Relaxed structures from a DFT study of C on Si's site in Si3N4 (P31c)

They can include metastable forms and reference structures, such as a clean host or a free molecule. Learned potentials proposed many of the starting structures, and made any amorphous part.

A periodic cell (CN48Si35, charge -1, atomic moments summing to 0.6 μB), relaxed in r2SCAN:
84
Lattice="3.8763 -6.7139 5.6197 -7.7525 0 5.6197 -3.8763 -6.7139 -5.6197" pbc="T T T"
N -3.858 -6.752 -4.013
N -2.683 -8.861 -2.679
N -6.331 -6.767 -2.588
N -2.59 -4.652 -2.613
N -1.636 -10.921 -1.254
N -5.009 -9.372 -1.296
N -8.773 -6.46 -1.291
N -1.001 -6.428 -1.308
N -1.157 -2.64 -1.303
Si -3.522 -8.451 -1.232
N -3.859 -6.752 -1.193
Si -5.494 -6.174 -1.184
Si -2.541 -5.626 -1.204
N -5.61 -4.452 -1.221
C -1.351 -9.765 -0.405
Si -6.156 -9.648 -0.022
Si -7.948 -7.308 -0.024
Si -0.234 -7.335 -0.047
Si -5.227 -3.317 -0.001
Si -2.3 -2.921 -0.023
N -2.443 -8.897 0.052
N -6.299 -6.801 0.201
N -2.645 -4.618 0.193
N -5.534 -9.085 1.511
N -8.753 -7.06 1.502
N -0.97 -7.09 1.522
N -5.004 -4.138 1.536
N -1.693 -2.334 1.507
Si 0.267 -11.734 1.638
N -1.165 -10.958 1.649
Si -2.475 -7.973 1.582
Si -10.304 -7.848 1.581
Si -5.464 -7.351 1.615
N -3.811 -6.812 1.584
Si -3.534 -5.085 1.607
Si -1.614 -0.584 1.624
N -3.878 -11.241 2.525
N -7.737 -4.494 2.465
N 0.006 -4.488 2.466
Si -4.086 -12.923 2.801
Si -2.268 -10.617 2.799
Si -5.213 -10.201 2.809
Si -7.957 -6.186 2.772
Si -0.197 -6.173 2.79
Si -6.168 -3.852 2.794
Si 1.586 -3.82 2.773
Si -9.109 -3.473 2.783
Si -1.347 -3.46 2.782
N -6.503 -11.351 3.01
N -2.678 -8.916 3.004
N -6.303 -6.718 2.984
N 1.484 -6.582 3.028
N -2.613 -4.647 2.997
N -6.543 -2.157 3.002
N -5.072 -9.353 4.337
N -1.01 -6.441 4.317
N -5.566 -4.442 4.329
Si -3.571 -8.466 4.423
N -3.867 -6.753 4.424
Si -5.5 -6.182 4.425
Si -2.547 -5.636 4.423
Si -7.45 -1.698 4.418
Si -6.415 -12.325 4.454
Si 2.279 -5.995 4.512
N -7.861 -9.031 5.186
N 0.001 -8.985 5.296
N -3.853 -2.283 5.277
Si -6.261 -9.652 5.6
Si -0.2 -7.29 5.598
Si -5.218 -3.3 5.587
N -6.515 -11.335 5.841
N -2.631 -8.863 5.818
N -6.331 -6.829 5.793
N 1.428 -6.735 5.821
N -2.653 -4.623 5.811
N -6.489 -2.131 5.78
N -5.628 -9.043 7.147
N -1.019 -7.056 7.129
N -5.021 -4.119 7.117
Si -2.553 -7.865 7.232
N -3.872 -6.746 7.233
Si -3.551 -5.044 7.241
Si -5.509 -7.309 7.263
N -3.877 -6.702 10.062

A periodic cell (CN96Si71), relaxed in r2SCAN:
168
Lattice="0 13.4278 0 11.6288 6.7139 0 -3.8763 6.7139 -11.2395" pbc="T T T"
Si -2.363 10.532 -11.234
Si 3.657 12.889 -11.228
Si -1.361 16.878 -11.227
C 6.4 16.935 -11.191
Si 1.576 17.253 -11.23
Si 7.479 19.532 -11.238
Si -0.214 19.592 -11.233
Si 2.526 23.581 -11.234
Si 5.447 23.973 -11.229
N -2.486 13.317 -11.053
N -2.622 8.843 -11.017
N 1.236 11.307 -11.017
N 5.293 13.432 -10.998
N 1.201 15.566 -11.013
N 5.264 17.934 -11.026
N -2.635 18.051 -11.014
N 1.433 20.116 -11.018
N 5.091 22.281 -11.019
N 6.584 16.173 -9.854
N 2.719 9.322 -9.702
N -1.722 11.112 -9.701
N 2.837 13.125 -9.7
N -1.169 16.053 -9.696
N 2.191 17.827 -9.699
N -1.025 19.845 -9.703
N 6.731 19.843 -9.693
N 6.063 24.552 -9.697
Si 1.305 12.306 -9.595
Si -1.651 12.838 -9.597
Si 6.118 12.859 -9.586
N -0.019 13.425 -9.597
N 7.738 13.466 -9.591
Si 0.303 15.129 -9.591
Si 8.043 15.18 -9.642
Si -2.568 19.049 -9.591
Si 5.232 18.991 -9.597
Si 2.259 19.559 -9.594
N 3.902 20.112 -9.61
Si 4.199 21.829 -9.598
N 3.876 15.67 -8.755
N -0.007 8.963 -8.731
N 7.753 22.393 -8.73
Si 5.451 16.343 -8.501
Si -0.215 7.274 -8.431
Si 1.571 9.608 -8.424
Si -1.367 9.993 -8.426
Si 3.649 13.985 -8.428
Si -2.305 16.336 -8.413
Si 2.526 16.701 -8.424
Si 7.533 20.706 -8.417
Si 6.399 23.425 -8.42
N -2.664 8.849 -8.225
N 1.206 11.297 -8.207
N -2.453 13.464 -8.206
N 5.293 13.458 -8.206
N 1.244 15.543 -8.209
N -2.674 18.026 -8.208
N 5.081 18.009 -8.209
N 1.433 20.177 -8.214
N 5.125 22.255 -8.21
N 6.085 15.764 -6.955
N -1.032 7.036 -6.902
N 2.189 9.038 -6.888
N -1.163 10.818 -6.891
N 6.591 10.819 -6.887
N 2.85 13.747 -6.891
N -1.692 15.755 -6.877
N 2.719 17.523 -6.892
N 6.73 20.461 -6.88
Si 2.251 7.304 -6.785
Si 0.312 11.732 -6.781
Si 8.065 11.74 -6.779
N 0 13.434 -6.78
N 7.75 13.441 -6.778
Si -1.628 14.019 -6.775
Si 6.122 14.027 -6.793
Si 1.315 14.557 -6.78
Si 9.06 14.57 -6.797
Si 4.191 18.445 -6.782
N 3.879 20.148 -6.784
Si 5.195 21.272 -6.779
N 3.879 11.202 -5.92
N -0.003 17.913 -5.921
N 7.757 17.926 -5.926
Si -0.225 6.177 -5.622
Si 2.527 10.165 -5.608
Si 5.45 10.547 -5.607
Si 3.66 12.891 -5.615
Si -1.355 16.878 -5.589
Si 6.408 16.882 -5.644
Si 1.57 17.261 -5.614
Si 9.326 17.276 -5.605
Si 7.539 19.611 -5.598
N 1.424 6.698 -5.406
N 5.082 8.86 -5.394
N 1.246 11.323 -5.394
N 8.995 11.326 -5.392
N 5.302 13.429 -5.4
N 1.202 15.575 -5.399
N 8.961 15.584 -5.404
N 5.133 18.045 -5.399
N 9.181 20.142 -5.379
N -1.029 6.431 -4.092
N 2.717 9.347 -4.07
N 6.07 11.125 -4.075
N 2.857 13.132 -4.08
N 6.59 16.06 -4.103
N 2.194 17.837 -4.085
N 9.922 17.861 -4.058
N 6.747 19.854 -4.054
N -1.147 2.646 -4.039
Si 2.251 6.145 -3.981
N 3.885 6.724 -3.968
Si 4.192 8.428 -3.965
Si 1.323 12.316 -3.97
Si 9.071 12.325 -3.974
Si 6.129 12.862 -3.977
N 0.012 13.442 -3.964
N 7.755 13.446 -3.968
Si 0.32 15.143 -3.966
Si 8.067 15.146 -3.979
Si 5.207 19.031 -3.962
Si 10.005 19.604 -3.939
N -0.007 8.969 -3.11
N 7.79 8.994 -3.062
N 3.879 15.676 -3.102
Si -0.224 7.277 -2.81
Si 7.552 7.309 -2.778
Si 1.566 9.616 -2.793
Si 6.418 10.008 -2.787
Si 3.664 13.985 -2.801
Si 5.456 16.322 -2.808
Si 2.524 16.713 -2.8
Si 10.271 16.719 -2.794
Si 9.374 9.653 -2.72
N 1.419 6.749 -2.603
N 5.137 8.84 -2.584
N 1.204 11.308 -2.579
N 8.983 11.329 -2.582
N 5.31 13.455 -2.588
N 1.256 15.547 -2.587
N 8.996 15.549 -2.585
N 5.074 18.008 -2.582
N 9.224 20.281 -2.545
N 2.672 4.121 -1.269
N 6.725 7.03 -1.261
N 2.167 9.025 -1.255
N 2.86 13.729 -1.274
N 10.601 13.722 -1.278
N 6.086 15.737 -1.278
N 10.465 17.543 -1.264
Si 4.169 5.015 -1.157
N 3.866 6.721 -1.158
Si 2.227 7.283 -1.165
Si 5.189 7.841 -1.16
N 6.617 10.816 -1.248
Si 0.304 11.757 -1.158
Si 6.142 13.996 -1.162
Si 9.075 14.549 -1.164
Si 1.337 14.559 -1.163
Si 10.021 7.412 -1.08
N 9.972 9.189 -1.102
Si 8.123 11.698 -1.138
N 7.777 13.402 -1.135
N 0 13.466 -1.144
N 3.877 11.188 -0.303
N 7.751 17.913 -0.297
N 11.48 11.084 -0.241

A periodic cell (CN96Si71, charge -2), relaxed in r2SCAN:
168
Lattice="0 13.4278 0 11.6288 6.7139 0 -3.8763 6.7139 -11.2395" pbc="T T T"
Si -2.416 10.561 -11.195
Si -1.343 16.88 -11.238
N 7.625 17.97 -11.22
Si -0.209 19.599 -11.237
Si 7.526 19.692 -11.169
Si 2.524 23.559 -11.223
N -2.678 8.868 -11.022
N 1.227 11.288 -11.01
N -2.433 13.43 -11.022
N 5.294 13.392 -11.04
N 1.203 15.561 -11.022
N -2.63 18.027 -11.014
N 5.138 17.959 -11.012
N 1.444 20.103 -11.013
N 5.064 22.272 -11.031
C 6.476 17.526 -10.398
N 2.728 9.308 -9.695
N -1.664 11.121 -9.697
N 2.844 13.117 -9.707
N -1.153 16.059 -9.705
N 6.578 16.198 -9.688
N 2.179 17.815 -9.696
N -1.023 19.841 -9.709
N 6.691 20.08 -9.711
N 6.056 24.547 -9.71
Si 1.313 12.298 -9.595
Si -1.632 12.851 -9.589
Si 6.11 12.862 -9.621
N 0.001 13.429 -9.587
N 7.731 13.465 -9.6
Si 0.317 15.131 -9.595
Si 7.99 15.197 -9.644
Si 5.388 18.891 -9.587
Si -2.573 19.057 -9.608
Si 2.307 19.55 -9.591
N 3.935 20.089 -9.561
Si 4.21 21.781 -9.593
N 0.002 8.949 -8.737
N 3.872 15.666 -8.7
N 7.766 22.438 -8.702
Si -0.211 7.26 -8.434
Si 1.577 9.596 -8.43
Si -1.359 9.979 -8.44
Si 3.65 13.979 -8.427
Si 5.442 16.342 -8.389
Si -2.291 16.356 -8.428
Si 2.525 16.704 -8.415
Si 7.533 20.758 -8.412
Si 6.387 23.435 -8.423
N -2.649 8.83 -8.237
N 1.212 11.288 -8.204
N -2.459 13.472 -8.212
N 5.294 13.451 -8.217
N 1.245 15.537 -8.206
N -2.661 18.044 -8.217
N 1.434 20.16 -8.215
N 5.118 22.27 -8.201
N 5.078 18.007 -8.123
N -1.032 7.031 -6.902
N 2.179 9.028 -6.888
N -1.166 10.798 -6.9
N 6.579 10.83 -6.893
N 2.841 13.721 -6.891
N 6.044 15.724 -6.86
N -1.679 15.752 -6.91
N 2.694 17.528 -6.878
N 6.731 20.47 -6.881
Si 2.243 7.292 -6.785
Si 0.306 11.72 -6.785
Si 8.06 11.741 -6.796
N -0.007 13.424 -6.782
N 7.741 13.434 -6.791
Si -1.636 14.015 -6.784
Si 6.11 13.999 -6.783
Si 1.312 14.547 -6.78
Si 9.054 14.558 -6.815
Si 4.168 18.444 -6.753
Si 5.189 21.267 -6.785
N 3.87 20.149 -6.747
N 3.869 11.188 -5.921
N -0.005 17.913 -5.946
N 7.735 17.898 -5.921
Si -0.233 6.168 -5.622
Si 2.519 10.152 -5.614
Si 5.446 10.541 -5.61
Si 3.646 12.874 -5.608
Si -1.356 16.878 -5.632
Si 6.381 16.864 -5.6
Si 1.553 17.243 -5.61
Si 9.312 17.239 -5.627
Si 7.519 19.59 -5.612
N 1.413 6.696 -5.398
N 5.079 8.854 -5.399
N 1.241 11.315 -5.397
N 8.999 11.329 -5.427
N 5.292 13.392 -5.395
N 1.201 15.555 -5.396
N 8.941 15.554 -5.414
N 5.094 18.013 -5.363
N 9.17 20.104 -5.406
N -1.169 2.625 -4.138
N -1.036 6.408 -4.088
N 2.715 9.329 -4.085
N 6.061 11.103 -4.079
N 2.84 13.124 -4.075
N 6.585 16.048 -4.065
N 2.167 17.825 -4.077
N 9.952 17.794 -4.105
N 6.703 19.823 -4.083
Si 2.236 6.132 -3.975
N 3.865 6.709 -3.959
Si 4.192 8.411 -3.973
Si 1.302 12.309 -3.968
Si 9.059 12.288 -3.981
Si 6.116 12.835 -3.966
N -0.023 13.418 -3.972
N 7.742 13.421 -3.982
Si 0.276 15.13 -3.969
Si 8.057 15.119 -3.98
Si 9.977 19.531 -3.97
Si 5.179 19.01 -3.949
N 7.759 8.921 -3.154
N 0.002 8.944 -3.131
N 3.864 15.674 -3.086
Si 7.543 7.241 -2.807
Si -0.226 7.259 -2.809
Si 1.569 9.601 -2.812
Si 9.368 9.559 -2.774
Si 6.432 9.961 -2.811
Si 3.639 13.983 -2.786
Si 5.442 16.31 -2.781
Si 2.495 16.703 -2.786
Si 10.272 16.682 -2.811
N 1.421 6.741 -2.591
N 5.12 8.822 -2.591
N 1.204 11.282 -2.592
N 8.953 11.261 -2.635
N 5.29 13.446 -2.586
N 1.247 15.521 -2.606
N 8.997 15.518 -2.597
N 5.053 17.996 -2.56
N 9.122 20.014 -2.584
N 10.034 8.93 -1.421
N 2.624 4.132 -1.258
N 6.714 7.008 -1.277
N 2.189 9.036 -1.278
N 6.603 10.786 -1.282
N 2.834 13.743 -1.258
N 10.619 13.751 -1.273
N 6.074 15.715 -1.264
N 10.471 17.489 -1.274
N 3.873 6.712 -1.156
Si 2.251 7.302 -1.17
Si 9.992 7.317 -1.214
Si 5.196 7.831 -1.167
Si 8.143 11.637 -1.161
Si 0.308 11.713 -1.162
N -0.002 13.389 -1.161
N 7.775 13.372 -1.167
Si 6.15 13.968 -1.162
Si 9.063 14.523 -1.162
Si 1.267 14.558 -1.16
Si 4.144 5.001 -1.14
N 3.885 11.194 -0.313
N 7.737 17.894 -0.303
Si 7.537 6.162 -0.006
Si 5.465 10.536 -0.003
Si 9.312 17.243 -0.001

A periodic cell (CN96Si71, charge -1, atomic moments summing to 0.6 μB), relaxed in r2SCAN:
168
Lattice="0 13.4278 0 11.6288 6.7139 0 -3.8763 6.7139 -11.2395" pbc="T T T"
Si -2.362 10.54 -11.219
Si -1.339 16.877 -11.237
Si 7.507 19.632 -11.183
N -2.658 8.855 -11.029
N 1.232 11.301 -11.019
N -2.459 13.394 -11.02
N 5.3 13.393 -11.039
N 1.21 15.562 -11.016
N -2.622 18.031 -11.016
N 1.428 20.116 -11.018
N 5.073 22.277 -11.019
N 5.284 18.022 -10.939
C 6.493 17.219 -10.846
N 2.713 9.338 -9.699
N -1.67 11.111 -9.706
N 2.846 13.127 -9.71
N -1.153 16.055 -9.705
N 6.63 16.289 -9.718
N 2.198 17.83 -9.701
N -1.027 19.842 -9.707
N 6.707 19.922 -9.665
N 6.065 24.547 -9.706
Si 1.316 12.305 -9.599
Si -1.632 12.842 -9.589
Si 6.114 12.862 -9.619
N -0.003 13.428 -9.591
N 7.733 13.475 -9.603
Si 0.316 15.13 -9.594
Si 8.022 15.199 -9.642
Si -2.574 19.053 -9.606
Si 2.245 19.564 -9.59
N 3.869 20.153 -9.574
Si 4.187 21.852 -9.588
Si 5.209 19.062 -9.549
N -0.001 8.953 -8.735
N 3.889 15.684 -8.737
N 7.756 22.406 -8.728
Si -0.224 7.267 -8.428
Si 1.568 9.609 -8.425
Si -1.359 9.984 -8.432
Si 3.658 13.991 -8.437
Si -2.301 16.344 -8.436
Si 5.452 16.378 -8.437
Si 2.532 16.708 -8.421
Si 7.538 20.728 -8.397
Si 6.398 23.431 -8.421
N -2.65 8.833 -8.23
N 1.209 11.297 -8.208
N -2.454 13.46 -8.209
N 5.299 13.462 -8.223
N 1.256 15.542 -8.213
N -2.675 18.033 -8.22
N 5.074 18.047 -8.173
N 1.42 20.167 -8.205
N 5.119 22.269 -8.201
N -1.036 7.029 -6.897
N 2.184 9.035 -6.891
N -1.163 10.805 -6.899
N 6.589 10.82 -6.888
N 2.854 13.739 -6.9
N 6.061 15.75 -6.912
N -1.687 15.751 -6.914
N 2.709 17.528 -6.887
N 6.729 20.465 -6.873
Si 2.241 7.301 -6.779
Si 0.31 11.726 -6.784
Si 8.064 11.738 -6.788
N 0.001 13.429 -6.783
N 7.742 13.435 -6.788
Si -1.628 14.016 -6.783
Si 6.114 14.014 -6.794
Si 1.32 14.552 -6.784
Si 9.055 14.556 -6.805
Si 4.175 18.451 -6.759
N 3.873 20.154 -6.763
Si 5.193 21.276 -6.775
N 3.879 11.194 -5.919
N 0.001 17.916 -5.948
N 7.745 17.902 -5.926
Si -0.228 6.17 -5.617
Si 2.527 10.159 -5.612
Si 5.452 10.543 -5.604
Si 3.655 12.883 -5.615
Si -1.351 16.878 -5.638
Si 6.394 16.868 -5.618
Si 1.561 17.248 -5.613
Si 9.321 17.244 -5.623
Si 7.529 19.591 -5.605
N 1.418 6.7 -5.395
N 5.082 8.857 -5.391
N 1.248 11.318 -5.4
N 9.004 11.328 -5.413
N 5.302 13.407 -5.399
N 1.211 15.56 -5.402
N 8.946 15.559 -5.411
N 5.109 18.02 -5.383
N 9.177 20.109 -5.405
N -1.028 6.405 -4.08
N 2.719 9.331 -4.082
N 6.072 11.11 -4.072
N 2.849 13.126 -4.081
N 6.589 16.044 -4.085
N -1.161 16.051 -4.141
N 2.18 17.828 -4.083
N 9.958 17.795 -4.101
N 6.709 19.826 -4.082
Si 2.241 6.135 -3.971
N 3.873 6.714 -3.961
Si 4.196 8.418 -3.963
Si 1.312 12.309 -3.971
Si 9.07 12.288 -3.965
Si 6.127 12.842 -3.97
N -0.014 13.419 -3.974
N 7.755 13.421 -3.965
Si 0.287 15.13 -3.979
Si 8.064 15.12 -3.979
Si 5.187 19.014 -3.959
Si 9.985 19.532 -3.973
N 7.765 8.926 -3.162
N 0.004 8.939 -3.12
N 3.876 15.669 -3.093
Si 7.547 7.245 -2.809
Si -0.221 7.255 -2.8
Si 1.572 9.597 -2.808
Si 9.372 9.553 -2.787
Si 6.447 9.968 -2.804
Si 3.649 13.979 -2.791
Si 5.453 16.308 -2.795
Si 2.508 16.697 -2.801
Si 10.278 16.682 -2.81
N 1.422 6.732 -2.583
N 5.129 8.836 -2.581
N 1.21 11.28 -2.595
N 8.984 11.263 -2.6
N 5.301 13.443 -2.585
N 1.25 15.524 -2.611
N 8.997 15.52 -2.589
N 5.068 17.995 -2.573
N 9.126 20.013 -2.588
N 10.014 8.918 -1.421
N 2.66 4.119 -1.271
N 6.719 7.012 -1.278
N 2.187 9.029 -1.27
N 2.836 13.735 -1.268
N 10.611 13.74 -1.26
N 6.086 15.717 -1.272
N 10.475 17.492 -1.274
Si 4.161 5.011 -1.155
N 3.872 6.717 -1.155
Si 2.243 7.293 -1.16
Si 9.995 7.3 -1.219
Si 5.198 7.834 -1.164
N 6.658 10.766 -1.246
Si 0.315 11.71 -1.166
N 0.002 13.388 -1.167
Si 6.154 13.97 -1.163
Si 1.277 14.549 -1.173
Si 9.065 14.531 -1.156
Si 8.18 11.64 -1.124
N 7.787 13.362 -1.131
N 3.895 11.191 -0.314
N 7.745 17.898 -0.306
N 11.53 11.202 -0.078
Si 7.54 6.166 -0.006
Si 5.472 10.532 0
Si 3.655 12.881 -0.001
Si 6.399 16.861 0.001
Si 9.322 17.253 0

A periodic cell (CN48Si35), relaxed in HSE06:
84
Lattice="3.8763 -6.7139 5.6197 -7.7525 0 5.6197 -3.8763 -6.7139 -5.6197" pbc="T T T"
N -3.896 -6.686 -3.985
N -2.662 -8.826 -2.606
N -6.335 -6.698 -2.608
N -2.661 -4.604 -2.619
N -5.524 -4.413 -1.354
N -5.019 -9.34 -1.261
N -8.777 -6.425 -1.291
N -1.036 -6.436 -1.29
N -1.167 -2.617 -1.285
Si -3.511 -8.46 -1.152
Si -5.492 -6.155 -1.193
Si -2.568 -5.606 -1.195
N -1.657 -10.958 -1.106
N -3.86 -6.757 -1.149
C -1.357 -9.928 0.037
Si -6.183 -9.615 -0.002
Si -7.972 -7.276 -0.01
Si -0.283 -7.339 -0.002
Si -5.223 -3.296 -0.033
Si -2.305 -2.897 -0.006
N -2.483 -8.927 0.2
N -6.322 -6.748 0.195
N -2.675 -4.588 0.194
N -1.171 -10.691 1.362
N -5.559 -9.039 1.525
N -8.783 -7.017 1.516
N -5.043 -4.127 1.511
N -1.685 -2.321 1.527
Si 0.286 -11.687 1.583
Si -2.515 -7.879 1.64
Si -10.324 -7.814 1.629
Si -5.495 -7.304 1.621
N -1.01 -7.019 1.553
N -3.847 -6.758 1.614
Si -3.553 -5.038 1.622
Si -1.635 -0.586 1.633
N -3.877 -11.196 2.489
N -7.768 -4.48 2.505
N 0.031 -4.446 2.547
Si -2.299 -10.536 2.726
Si -4.104 -12.884 2.798
Si -5.233 -10.165 2.806
Si -7.979 -6.17 2.799
Si -0.206 -6.13 2.822
Si -6.187 -3.843 2.807
Si -9.123 -3.447 2.807
Si -1.339 -3.435 2.819
Si 1.614 -3.789 2.892
N -6.5 -11.335 3.014
N -2.695 -8.872 3.021
N -6.327 -6.687 3
N 1.469 -6.578 3.047
N -2.614 -4.615 3.008
N -6.556 -2.15 3.017
N -5.088 -9.325 4.337
N -1.032 -6.417 4.336
Si -6.423 -12.311 4.446
Si -3.591 -8.432 4.448
N -3.889 -6.726 4.444
Si -5.528 -6.16 4.448
Si -2.568 -5.604 4.441
N -5.584 -4.418 4.357
Si -7.449 -1.691 4.442
Si 2.266 -6.027 4.521
N -0.001 -8.958 5.308
N -3.881 -2.252 5.312
N -7.909 -9.073 5.374
Si -6.247 -9.609 5.621
Si -0.227 -7.271 5.613
Si -5.237 -3.284 5.638
N -6.503 -11.303 5.829
N -2.637 -8.855 5.819
N -6.364 -6.848 5.799
N 1.413 -6.733 5.839
N -2.688 -4.588 5.825
N -6.509 -2.105 5.829
N -1.038 -7.031 7.142
N -5.615 -9.027 7.164
Si -2.568 -7.856 7.246
N -3.887 -6.731 7.247
N -5.038 -4.093 7.187
Si -5.526 -7.292 7.275
Si -3.57 -5.026 7.256
N -3.881 -6.694 10.081

A periodic cell (CN48Si35, charge -1, net moment 1 μB), relaxed in HSE06:
84
Lattice="3.8763 -6.7139 5.6197 -7.7525 0 5.6197 -3.8763 -6.7139 -5.6197" pbc="T T T"
N -3.898 -6.687 -3.987
N -2.653 -8.87 -2.623
N -6.333 -6.693 -2.615
N -2.649 -4.623 -2.623
N -1.616 -11.224 -1.431
N -4.984 -9.372 -1.262
N -8.798 -6.406 -1.29
N -1.031 -6.415 -1.281
N -5.539 -4.425 -1.311
N -1.157 -2.658 -1.286
Si -5.483 -6.175 -1.191
Si -2.576 -5.612 -1.19
Si -3.457 -8.505 -1.144
N -3.85 -6.784 -1.145
N -0.114 -8.958 -0.076
Si -6.169 -9.618 -0.016
Si -7.984 -7.269 -0.023
Si -0.266 -7.239 0.045
Si -5.226 -3.288 -0.023
Si -2.307 -2.893 -0.007
N -6.332 -6.748 0.196
N -2.691 -4.583 0.191
N -2.48 -8.848 0.284
C -1.272 -9.642 0.393
N -1.128 -10.575 1.507
N -5.562 -9.035 1.52
N -8.784 -7.029 1.516
N -5.043 -4.111 1.51
N -1.679 -2.324 1.527
Si 0.262 -11.677 1.589
Si -10.328 -7.834 1.631
Si -5.515 -7.3 1.627
N -1.071 -6.945 1.556
N -3.891 -6.714 1.648
Si -3.558 -5.014 1.633
Si -1.638 -0.585 1.612
Si -2.556 -7.812 1.679
N -3.867 -11.178 2.516
N -7.761 -4.499 2.486
N 0.018 -4.486 2.458
Si -4.107 -12.87 2.805
Si -2.3 -10.499 2.798
Si -5.239 -10.16 2.806
Si -7.986 -6.18 2.8
Si -0.203 -6.155 2.822
Si 1.623 -3.87 2.823
Si -6.192 -3.843 2.784
Si -9.112 -3.467 2.796
Si -1.308 -3.456 2.802
N -6.493 -11.34 2.991
N 1.369 -6.838 3.018
N -6.341 -6.699 3.011
N -2.623 -4.596 3.018
N -6.552 -2.161 3.007
N -2.707 -8.833 3.055
N -5.108 -9.309 4.336
N -1.037 -6.411 4.342
N -5.575 -4.407 4.314
Si -6.482 -12.314 4.431
Si -5.525 -6.14 4.443
Si 2.24 -6.129 4.387
Si -2.562 -5.592 4.444
Si -7.441 -1.725 4.437
Si -3.608 -8.415 4.47
N -3.892 -6.709 4.457
N -0.008 -8.959 5.309
N -3.861 -2.238 5.273
Si -6.249 -9.613 5.63
Si -0.217 -7.265 5.611
Si -5.217 -3.272 5.587
N -6.552 -11.297 5.816
N -2.64 -8.846 5.828
N -6.348 -6.78 5.812
N 1.425 -6.761 5.808
N -2.676 -4.585 5.828
N -6.492 -2.11 5.816
N -5.535 -9.067 7.129
N -1.035 -7.023 7.145
N -5.04 -4.097 7.086
Si -3.593 -5.02 7.249
Si -2.57 -7.845 7.253
Si -5.529 -7.334 7.255
N -3.896 -6.731 7.251
N -3.88 -6.761 10.057

A periodic cell (CN48Si35, charge -2), relaxed in HSE06:
84
Lattice="3.8763 -6.7139 5.6197 -7.7525 0 5.6197 -3.8763 -6.7139 -5.6197" pbc="T T T"
N -3.902 -6.692 -4.008
N -2.655 -8.855 -2.652
N -6.336 -6.694 -2.622
N -2.643 -4.631 -2.644
N -1.569 -11.214 -1.438
N -5.03 -9.34 -1.299
N -8.803 -6.414 -1.285
N -1.011 -6.403 -1.302
N -5.559 -4.451 -1.267
N -1.159 -2.666 -1.297
Si -3.482 -8.503 -1.181
N -3.851 -6.775 -1.187
Si -5.481 -6.19 -1.188
Si -2.568 -5.618 -1.209
Si -6.172 -9.615 -0.025
N -0.144 -8.9 0.028
Si -7.973 -7.275 -0.024
Si -5.229 -3.305 -0.006
Si -2.317 -2.906 -0.021
Si -0.24 -7.176 0.055
N -2.617 -8.912 0.211
N -6.315 -6.778 0.197
N -2.697 -4.591 0.171
C -1.292 -9.346 0.829
N -1.181 -10.665 1.535
N -5.581 -9.053 1.521
N -8.779 -7.027 1.505
N -1.089 -6.783 1.501
N -5.017 -4.137 1.515
N -1.691 -2.326 1.507
Si 0.233 -11.676 1.577
Si -2.379 -7.979 1.639
Si -10.33 -7.829 1.612
Si -5.45 -7.317 1.621
Si -3.531 -5.091 1.619
Si -1.645 -0.586 1.598
N -3.824 -6.782 1.652
N -3.885 -11.191 2.548
N -7.747 -4.499 2.468
N 0.034 -4.449 2.49
Si -4.115 -12.879 2.808
Si -2.311 -10.532 2.843
Si -5.245 -10.157 2.817
Si -7.965 -6.183 2.784
Si -0.209 -6.122 2.801
Si -6.174 -3.851 2.772
Si 1.643 -3.848 2.839
Si -9.108 -3.476 2.78
Si -1.326 -3.45 2.791
N -6.494 -11.347 2.987
N 1.362 -6.82 3.006
N -6.317 -6.699 2.991
N -2.621 -4.603 3.007
N -6.544 -2.167 3.003
N -2.716 -8.873 3.1
N -5.152 -9.298 4.348
N -1.029 -6.41 4.331
N -5.567 -4.406 4.307
Si -6.491 -12.31 4.431
Si -5.504 -6.138 4.423
Si 2.241 -6.114 4.376
Si -2.558 -5.599 4.429
Si -7.444 -1.73 4.426
Si -3.626 -8.43 4.476
N -3.882 -6.717 4.464
N -0.018 -8.966 5.302
N -3.868 -2.241 5.267
Si -6.306 -9.591 5.648
Si -0.218 -7.27 5.597
Si -5.221 -3.273 5.582
N -6.571 -11.287 5.811
N -2.65 -8.861 5.84
N 1.422 -6.764 5.792
N -6.317 -6.745 5.804
N -2.677 -4.587 5.815
N -6.497 -2.113 5.803
N -5.526 -9.06 7.13
N -1.035 -7.03 7.137
N -5.034 -4.089 7.083
Si -2.572 -7.85 7.25
Si -3.59 -5.019 7.243
Si -5.528 -7.327 7.251
N -3.893 -6.731 7.253
N -3.882 -6.768 10.051
